Relaxed structures: HfSiSe

One point defect at a time was put into strained HfSiSe: Se vacancy; Si-on-Se antisite. The perfect cell has 24 atoms. Its lattice was held, and the atoms relaxed.

HfSiSe (P4/nmm), under -1% of biaxial strain in the (001) plane, relaxed in PBEsol (GPAW):
{"group": "P4/nmm", "origin": 2, "cell": {"a": 3.552, "c": 8.348}, "sites": [["Hf", "2c", 0.25, 0.25, 0.2539], ["Se", "2c", 0.25, 0.25, 0.6202], ["Si", "2a", 0.25, 0.75, 0]]}

A neutral Se vacancy in HfSiSe (P4/nmm), under -1% of biaxial strain in the (001) plane, 24-atom cell, relaxed in PBEsol (GPAW):
{"group": "I4mm", "cell": {"a": 7.103, "c": 16.696}, "sites": [["Hf", "2a", 0, 0, 0.1262], ["Hf", "2a", 0, 0, 0.6279], ["Hf", "4b", 0, 0.5, 0.1273], ["Hf", "8c", 0.2497, 0.2497, 0.3722], ["Se", "2a", 0, 0, 0.8103], ["Se", "4b", 0, 0.5, 0.3109], ["Se", "8c", 0.2457, 0.2457, 0.1919], ["Si", "8d", 0, 0.2482, 0.4994], ["Si", "8d", 0, 0.2503, 0.999]]}

A neutral Si-on-Se antisite in HfSiSe (P4/nmm), under -1% of biaxial strain in the (001) plane, 24-atom cell, relaxed in PBEsol (GPAW):
{"group": "I4mm", "cell": {"a": 7.103, "c": 16.696}, "sites": [["Hf", "2a", 0, 0, 0.1272], ["Hf", "2a", 0, 0, 0.6275], ["Hf", "4b", 0, 0.5, 0.1283], ["Hf", "8c", 0.2484, 0.2484, 0.3708], ["Se", "2a", 0, 0, 0.8087], ["Se", "4b", 0, 0.5, 0.3105], ["Se", "8c", 0.2472, 0.2472, 0.1914], ["Si", "2a", 0, 0, 0.3139], ["Si", "8d", 0, 0.2494, 0.4996], ["Si", "8d", 0, 0.2515, 0.9995]]}
